Relaxed structures: InSb

In InSb, one In atom in 18 was replaced by Al, Zn or Ga. All runs used one cell of 36 atoms, in which the atoms and the lattice relaxed.

InSb (P3m1), relaxed in PBE (VASP):
{"group": "P3m1", "cell": {"a": 4.682, "c": 7.709}, "sites": [["In", "1b", "1/3", "2/3", 0.9881], ["In", "1c", "2/3", "1/3", 0.4881], ["Sb", "1b", "1/3", "2/3", 0.3618], ["Sb", "1c", "2/3", "1/3", 0.8619]]}

Al substituting for In in InSb (P3m1), 1 in 18, relaxed in PBE (VASP):
{"group": "R3m", "cell": {"a": 13.996, "c": 23.048}, "sites": [["Al", "3a", 0, 0, 0.0513], ["In", "3a", 0, 0, 0.3851], ["In", "3a", 0, 0, 0.7178], ["In", "9b", 0.2205, 0.1102, 0.2167], ["In", "9b", 0.2205, 0.1102, 0.8866], ["In", "9b", 0.2221, 0.4443, 0.2184], ["In", "18c", 0.0005, 0.3322, 0.0516], ["Sb", "3a", 0, 0, 0.1702], ["Sb", "3a", 0, 0, 0.5096], ["Sb", "3a", 0, 0, 0.8423], ["Sb", "9b", 0.2127, 0.1063, 0.0119], ["Sb", "9b", 0.2214, 0.1107, 0.3418], ["Sb", "9b", 0.222, 0.444, 0.343], ["Sb", "18c", 0.0009, 0.3336, 0.5099]]}

Zn substituting for In in InSb (P3m1), 1 in 18, relaxed in PBE (VASP):
{"group": "R3m", "cell": {"a": 13.971, "c": 23.046}, "sites": [["In", "3a", 0, 0, 0.0518], ["In", "3a", 0, 0, 0.3845], ["In", "9b", 0.2182, 0.1091, 0.8844], ["In", "9b", 0.2213, 0.1106, 0.5542], ["In", "9b", 0.2218, 0.4435, 0.8844], ["In", "18c", 0.0036, 0.3353, 0.3843], ["Sb", "3a", 0, 0, 0.1763], ["Sb", "3a", 0, 0, 0.5093], ["Sb", "3a", 0, 0, 0.8357], ["Sb", "9b", 0.2095, 0.1047, 0.6785], ["Sb", "9b", 0.222, 0.444, 0.676], ["Sb", "9b", 0.222, 0.444, 0.0093], ["Sb", "18c", 0.0004, 0.3326, 0.5095], ["Zn", "3a", 0, 0, 0.7189]]}

Ga substituting for In in InSb (P3m1), 1 in 18, relaxed in PBE (VASP):
{"group": "R3m", "cell": {"a": 14.0, "c": 23.065}, "sites": [["Ga", "3a", 0, 0, 0.0514], ["In", "3a", 0, 0, 0.3851], ["In", "3a", 0, 0, 0.7178], ["In", "9b", 0.2204, 0.1102, 0.8867], ["In", "9b", 0.2206, 0.1103, 0.2166], ["In", "9b", 0.2221, 0.4443, 0.2184], ["In", "18c", 0.0006, 0.3322, 0.0516], ["Sb", "3a", 0, 0, 0.1702], ["Sb", "3a", 0, 0, 0.5096], ["Sb", "3a", 0, 0, 0.8423], ["Sb", "9b", 0.2126, 0.1063, 0.0119], ["Sb", "9b", 0.2213, 0.1107, 0.3417], ["Sb", "9b", 0.222, 0.444, 0.3429], ["Sb", "18c", 0.001, 0.3336, 0.5098]]}
